Relaxed structures: Pb6W2O10Br3Cl

A uniaxial stress strained Pb6W2O10Br3Cl along [001]. Positive strain is tensile. Indices refer to the conventional cell of the ordered crystal (Amm2). The atoms and the rest of the lattice relaxed, so that the only stress is the imposed one.

Pb6W2O10Br3Cl (Amm2), relaxed in PBE (VASP):
{"group": "Amm2", "cell": {"a": 11.346, "b": 5.732, "c": 13.576}, "sites": [["Br", "2b", 0.5, 0, 0.4845], ["Br", "4c", 0.2495, 0, 0.9997], ["Cl", "2a", 0, 0, 0.5265], ["O", "2a", 0, 0, 0.8919], ["O", "2b", 0.5, 0, 0.107], ["O", "8f", 0.1177, 0.2312, 0.7296], ["O", "8f", 0.3821, 0.2304, 0.27], ["Pb", "2a", 0, 0, 0.1006], ["Pb", "2b", 0.5, 0, 0.8947], ["Pb", "4c", 0.2174, 0, 0.3429], ["Pb", "4c", 0.2805, 0, 0.6561], ["W", "2a", 0, 0, 0.7641], ["W", "2b", 0.5, 0, 0.2347]]}

Pb6W2O10Br3Cl (Amm2), -1% uniaxial strain along [001], relaxed in PBE (VASP):
{"group": "Amm2", "cell": {"a": 11.375, "b": 5.744, "c": 13.44}, "sites": [["Br", "2b", 0.5, 0, 0.4853], ["Br", "4c", 0.2495, 0, 0.9997], ["Cl", "2a", 0, 0, 0.5254], ["O", "2a", 0, 0, 0.8937], ["O", "2b", 0.5, 0, 0.1053], ["O", "8f", 0.1175, 0.2308, 0.73], ["O", "8f", 0.3824, 0.2299, 0.2696], ["Pb", "2a", 0, 0, 0.1005], ["Pb", "2b", 0.5, 0, 0.8949], ["Pb", "4c", 0.2176, 0, 0.3434], ["Pb", "4c", 0.2803, 0, 0.6557], ["W", "2a", 0, 0, 0.7645], ["W", "2b", 0.5, 0, 0.2343]]}

Pb6W2O10Br3Cl (Amm2), +1% uniaxial strain along [001], relaxed in PBE (VASP):
{"group": "Amm2", "cell": {"a": 11.315, "b": 5.72, "c": 13.711}, "sites": [["Br", "2b", 0.5, 0, 0.4838], ["Br", "4c", 0.2494, 0, 0.9997], ["Cl", "2a", 0, 0, 0.5278], ["O", "2a", 0, 0, 0.89], ["O", "2b", 0.5, 0, 0.1089], ["O", "8f", 0.118, 0.2316, 0.7292], ["O", "8f", 0.3819, 0.2308, 0.2704], ["Pb", "2a", 0, 0, 0.1006], ["Pb", "2b", 0.5, 0, 0.8946], ["Pb", "4c", 0.2171, 0, 0.3423], ["Pb", "4c", 0.2809, 0, 0.6565], ["W", "2a", 0, 0, 0.7634], ["W", "2b", 0.5, 0, 0.2353]]}

Pb6W2O10Br3Cl (Amm2), +2% uniaxial strain along [001], relaxed in PBE (VASP):
{"group": "Amm2", "cell": {"a": 11.285, "b": 5.71, "c": 13.847}, "sites": [["Br", "2b", 0.5, 0, 0.4829], ["Br", "4c", 0.2494, 0, 0.9997], ["Cl", "2a", 0, 0, 0.5292], ["O", "2a", 0, 0, 0.8882], ["O", "2b", 0.5, 0, 0.1106], ["O", "8f", 0.1183, 0.232, 0.7288], ["O", "8f", 0.3817, 0.2311, 0.2708], ["Pb", "2a", 0, 0, 0.101], ["Pb", "2b", 0.5, 0, 0.8943], ["Pb", "4c", 0.2169, 0, 0.3418], ["Pb", "4c", 0.2811, 0, 0.6569], ["W", "2a", 0, 0, 0.7628], ["W", "2b", 0.5, 0, 0.2358]]}

Pb6W2O10Br3Cl (Amm2), +2% uniaxial strain along [001], other dimensions held, relaxed in PBE (VASP):
{"group": "Amm2", "cell": {"a": 11.346, "b": 5.732, "c": 13.847}, "sites": [["Br", "2b", 0.5, 0, 0.483], ["Br", "4c", 0.2493, 0, 0.9998], ["Cl", "2a", 0, 0, 0.5296], ["O", "2a", 0, 0, 0.888], ["O", "2b", 0.5, 0, 0.1107], ["O", "8f", 0.1179, 0.2314, 0.7289], ["O", "8f", 0.3821, 0.2305, 0.2706], ["Pb", "2a", 0, 0, 0.101], ["Pb", "2b", 0.5, 0, 0.8942], ["Pb", "4c", 0.2173, 0, 0.341], ["Pb", "4c", 0.2808, 0, 0.6575], ["W", "2a", 0, 0, 0.7627], ["W", "2b", 0.5, 0, 0.2359]]}
